Tetragonal Ag6O2ClI from first principles

Ag6O2ClI was modelled from K6O2BrI (P4/mmm; itself made from K3OI by substitution) by replacing K by Na, then replacing Br by Cl, then replacing Na by Ag.

VASP relaxed the cell in PBE, with PBE PAW potentials (O, Cl, Ag, I), a 520 eV cutoff, Gaussian smearing of 0.1 eV. That geometry also served for r2SCAN (VASP). A copy was also relaxed with the machine-learned potential MACE-MPA-0.

Computing times, on virtual CPUs of a shared server
Method | k-points | One run
PBE (VASP) | 7×7×3 | 2.8 min on 2 CPUs
r2SCAN (VASP) | 7×7×3 | 4.1 min on 6 CPUs
MACE-MPA-0 | n/a | 3.7 s on 1 CPU
One run is the wall time to compute the 10-atom cell from scratch, at fixed geometry with those k-points, plus any analysis of its bands, orbitals and charges, which differs between methods.

A machine-learned potential finds that this structure, once disturbed, distorts and gains at least 55 meV per atom. The density of states is a broadened average over interpolated bands, and can be 20% or more from the value at the Fermi level itself. The orbitals' densities at the program's own Fermi level add up to more than the PBE density of states. Two such values in three are over 10% too low, and some by half. The formation energy's elemental references include the I2 molecule.

{"space_group": "P4/mmm (No. 123)", "abc_angstrom": [4.614, 4.614, 9.08], "angles": [90, 90, 90], "sites": [["O", "2g", 0, 0, 0.2446], ["Ag", "1a", 0, 0, 0], ["Ag", "4i", 0, 0.5, 0.2266], ["Ag", "1b", 0, 0, 0.5], ["Cl", "1c", 0.5, 0.5, 0], ["I", "1d", 0.5, 0.5, 0.5]]}

At 0 K, MACE-MPA-0 finds it unstable, with imaginary vibration in a supercell of 40 atoms (down to 25i cm⁻¹).

Property | Method and value
Formation energy (eV/atom) | PBE gives −0.118, MACE-MPA-0 gives −0.210
Volume per atom (Å³) | PBE gives 19.33, MACE-MPA-0 gives 19.11
Bulk modulus (GPa) | MACE-MPA-0 gives 63
Density of states at E_F (states/eV per atom) | PBE gives 0.10, r2SCAN gives 0.04

It has no band gap in PBE, and the states at the Fermi level are mainly Ag d and O p.